Relaxed structures: Ni3S2

A uniaxial stress strained Ni3S2 along [11-20]. Positive strain is tensile. The atoms and the rest of the lattice relaxed, so that the only stress is the imposed one.

Ni3S2 (R32), relaxed in MS2 (GPAW):
{"group": "R32", "cell": {"a": 5.678, "c": 6.993}, "sites": [["Ni", "9e", 0, 0.7487, 0.5], ["S", "6c", 0, 0, 0.247]]}

Ni3S2 (R32), relaxed in WC (SIESTA):
{"group": "R32", "cell": {"a": 5.643, "c": 6.991}, "sites": [["Ni", "9e", 0, 0.7455, 0.5], ["S", "6c", 0, 0, 0.2503]]}

Ni3S2 (R32), -0.8% uniaxial strain along [11-20], relaxed in PBEsol (VASP):
{"group": "C2", "cell": {"a": 5.708, "b": 5.592, "c": 4.015, "beta": 90.6}, "sites": [["Ni", "2b", 0, 0.2433, 0.5], ["Ni", "4c", 0.1272, 0.6275, 0.7551], ["S", "4c", 0.2463, 0.5008, 0.2521]]}

Ni3S2 (R32), -0.8% uniaxial strain along [11-20], relaxed in WC (SIESTA):
{"group": "C2", "cell": {"a": 5.705, "b": 5.598, "c": 4.015, "beta": 90.46}, "sites": [["Ni", "2b", 0, 0.2442, 0.5], ["Ni", "4c", 0.1268, 0.627, 0.7542], ["S", "4c", 0.2489, 0.5009, 0.2494]]}

Ni3S2 (R32), -1.6% uniaxial strain along [11-20], relaxed in PBEsol (VASP):
{"group": "C2", "cell": {"a": 5.725, "b": 5.547, "c": 4.025, "beta": 90.43}, "sites": [["Ni", "2b", 0, 0.2419, 0.5], ["Ni", "4c", 0.1268, 0.6274, 0.7549], ["S", "4c", 0.2456, 0.5017, 0.2512]]}

Ni3S2 (R32), -1.6% uniaxial strain along [11-20], relaxed in WC (SIESTA):
{"group": "C2", "cell": {"a": 5.724, "b": 5.553, "c": 4.024, "beta": 90.27}, "sites": [["Ni", "2b", 0, 0.2426, 0.5], ["Ni", "4c", 0.1263, 0.6269, 0.7539], ["S", "4c", 0.2481, 0.5018, 0.2484]]}

Ni3S2 (R32), -2.4% uniaxial strain along [11-20], relaxed in PBEsol (VASP):
{"group": "C2", "cell": {"a": 5.744, "b": 5.502, "c": 4.035, "beta": 90.25}, "sites": [["Ni", "2b", 0, 0.2405, 0.5], ["Ni", "4c", 0.1263, 0.6272, 0.7546], ["S", "4c", 0.2448, 0.5026, 0.2504]]}

Ni3S2 (R32), -2.4% uniaxial strain along [11-20], relaxed in MS2 (GPAW):
{"group": "C2", "cell": {"a": 5.747, "b": 5.542, "c": 4.054, "beta": 90.16}, "sites": [["Ni", "2b", 0, 0.7551, 0.5], ["Ni", "4c", 0.1246, 0.375, 0.2495], ["S", "4c", 0.2491, 0.9975, 0.2443]]}

Ni3S2 (R32), -2.4% uniaxial strain along [11-20], relaxed in WC (SIESTA):
{"group": "C2", "cell": {"a": 5.744, "b": 5.507, "c": 4.035, "beta": 90.05}, "sites": [["Ni", "2b", 0, 0.241, 0.5], ["Ni", "4c", 0.1259, 0.6267, 0.7538], ["S", "4c", 0.2472, 0.5028, 0.2476]]}

Ni3S2 (R32), -2.4% uniaxial strain along [11-20], other dimensions held, relaxed in PBEsol (VASP):
{"group": "C2", "cell": {"a": 5.691, "b": 5.502, "c": 4.005, "beta": 90.76}, "sites": [["Ni", "2b", 0, 0.2419, 0.5], ["Ni", "4c", 0.1268, 0.6273, 0.7549], ["S", "4c", 0.2465, 0.5018, 0.2502]]}

Ni3S2 (R32), -2.4% uniaxial strain along [11-20], other dimensions held, relaxed in WC (SIESTA):
{"group": "C2", "cell": {"a": 5.687, "b": 5.507, "c": 4.006, "beta": 90.62}, "sites": [["Ni", "2b", 0, 0.2427, 0.5], ["Ni", "4c", 0.1264, 0.6268, 0.7541], ["S", "4c", 0.249, 0.5019, 0.2476]]}
